Relaxed structures: Sc2AsSe

In Sc2AsSe, every As atom was replaced by P or Bi. Each began in the structure of Sc2AsSe, and the atoms and the lattice relaxed within its symmetry.

Sc2AsSe (Pmmn), relaxed in r2SCAN (our DFT code):
{"group": "Pmmn", "origin": 2, "cell": {"a": 3.867, "b": 5.458, "c": 7.771}, "sites": [["As", "2b", 0.25, 0.75, 0.8747], ["Sc", "2a", 0.25, 0.25, 0.3599], ["Sc", "2a", 0.25, 0.25, 0.8847], ["Se", "2b", 0.25, 0.75, 0.3791]]}

Sc2AsSe (Pmmn), relaxed in optB86b-vdW (VASP):
{"group": "Pmmn", "origin": 2, "cell": {"a": 3.854, "b": 5.44, "c": 7.733}, "sites": [["As", "2b", 0.25, 0.75, 0.8751], ["Sc", "2a", 0.25, 0.25, 0.3613], ["Sc", "2a", 0.25, 0.25, 0.883], ["Se", "2b", 0.25, 0.75, 0.3789]]}

Sc2AsSe (Pmmn), relaxed in HSE06 (our DFT code):
{"group": "Pmmn", "origin": 2, "cell": {"a": 3.861, "b": 5.431, "c": 7.752}, "sites": [["As", "2b", 0.25, 0.75, 0.8747], ["Sc", "2a", 0.25, 0.25, 0.3592], ["Sc", "2a", 0.25, 0.25, 0.8848], ["Se", "2b", 0.25, 0.75, 0.3795]]}

Sc2PSe (Pmmn), relaxed in PBEsol (our DFT code):
{"group": "Pmmn", "origin": 2, "cell": {"a": 3.752, "b": 5.302, "c": 7.607}, "sites": [["P", "2b", 0.25, 0.75, 0.8777], ["Sc", "2a", 0.25, 0.25, 0.3496], ["Sc", "2a", 0.25, 0.25, 0.8884], ["Se", "2b", 0.25, 0.75, 0.3807]]}

Sc2PSe (Pmmn), relaxed in optB86b-vdW (VASP):
{"group": "Pmmn", "origin": 2, "cell": {"a": 3.78, "b": 5.342, "c": 7.666}, "sites": [["P", "2b", 0.25, 0.75, 0.8777], ["Sc", "2a", 0.25, 0.25, 0.3486], ["Sc", "2a", 0.25, 0.25, 0.889], ["Se", "2b", 0.25, 0.75, 0.3808]]}

Sc2PSe (Pmmn), relaxed in HSE06 (our DFT code):
{"group": "Pmmn", "origin": 2, "cell": {"a": 3.787, "b": 5.336, "c": 7.687}, "sites": [["P", "2b", 0.25, 0.75, 0.8773], ["Sc", "2a", 0.25, 0.25, 0.347], ["Sc", "2a", 0.25, 0.25, 0.8903], ["Se", "2b", 0.25, 0.75, 0.3812]]}

Sc2BiSe (Pmmn), relaxed in PBEsol (our DFT code):
{"group": "Pmmn", "origin": 2, "cell": {"a": 3.956, "b": 5.699, "c": 8.107}, "sites": [["Bi", "2b", 0.25, 0.75, 0.8816], ["Sc", "2a", 0.25, 0.25, 0.3891], ["Sc", "2a", 0.25, 0.25, 0.8429], ["Se", "2b", 0.25, 0.75, 0.3835]]}

Sc2BiSe (Pmmn), relaxed in optB86b-vdW (VASP):
{"group": "Pmmn", "origin": 2, "cell": {"a": 3.992, "b": 5.739, "c": 8.151}, "sites": [["Bi", "2b", 0.25, 0.75, 0.8807], ["Sc", "2a", 0.25, 0.25, 0.3885], ["Sc", "2a", 0.25, 0.25, 0.8454], ["Se", "2b", 0.25, 0.75, 0.3828]]}

Sc2BiSe (Pmmn), relaxed in HSE06 (our DFT code):
{"group": "Pmmn", "origin": 2, "cell": {"a": 4.005, "b": 5.744, "c": 8.148}, "sites": [["Bi", "2b", 0.25, 0.75, 0.8793], ["Sc", "2a", 0.25, 0.25, 0.3885], ["Sc", "2a", 0.25, 0.25, 0.8464], ["Se", "2b", 0.25, 0.75, 0.3826]]}

Sc2PSe (Pmmn), held on the lattice of Sc2AsSe, relaxed in r2SCAN (our DFT code):
{"group": "Pmmn", "origin": 2, "cell": {"a": 3.867, "b": 5.458, "c": 7.771}, "sites": [["P", "2b", 0.25, 0.75, 0.877], ["Sc", "2a", 0.25, 0.25, 0.3469], ["Sc", "2a", 0.25, 0.25, 0.8915], ["Se", "2b", 0.25, 0.75, 0.3802]]}

Sc2PSe (Pmmn), held on the lattice of Sc2AsSe, relaxed in PBEsol (our DFT code):
{"group": "Pmmn", "origin": 2, "cell": {"a": 3.822, "b": 5.398, "c": 7.668}, "sites": [["P", "2b", 0.25, 0.75, 0.8776], ["Sc", "2a", 0.25, 0.25, 0.3482], ["Sc", "2a", 0.25, 0.25, 0.8897], ["Se", "2b", 0.25, 0.75, 0.3804]]}

Sc2PSe (Pmmn), held on the lattice of Sc2AsSe, relaxed in optB86b-vdW (VASP):
{"group": "Pmmn", "origin": 2, "cell": {"a": 3.854, "b": 5.44, "c": 7.733}, "sites": [["P", "2b", 0.25, 0.75, 0.8776], ["Sc", "2a", 0.25, 0.25, 0.3471], ["Sc", "2a", 0.25, 0.25, 0.8904], ["Se", "2b", 0.25, 0.75, 0.3805]]}

Sc2PSe (Pmmn), held on the lattice of Sc2AsSe, relaxed in HSE06 (our DFT code):
{"group": "Pmmn", "origin": 2, "cell": {"a": 3.861, "b": 5.431, "c": 7.752}, "sites": [["P", "2b", 0.25, 0.75, 0.8773], ["Sc", "2a", 0.25, 0.25, 0.3453], ["Sc", "2a", 0.25, 0.25, 0.8918], ["Se", "2b", 0.25, 0.75, 0.3809]]}
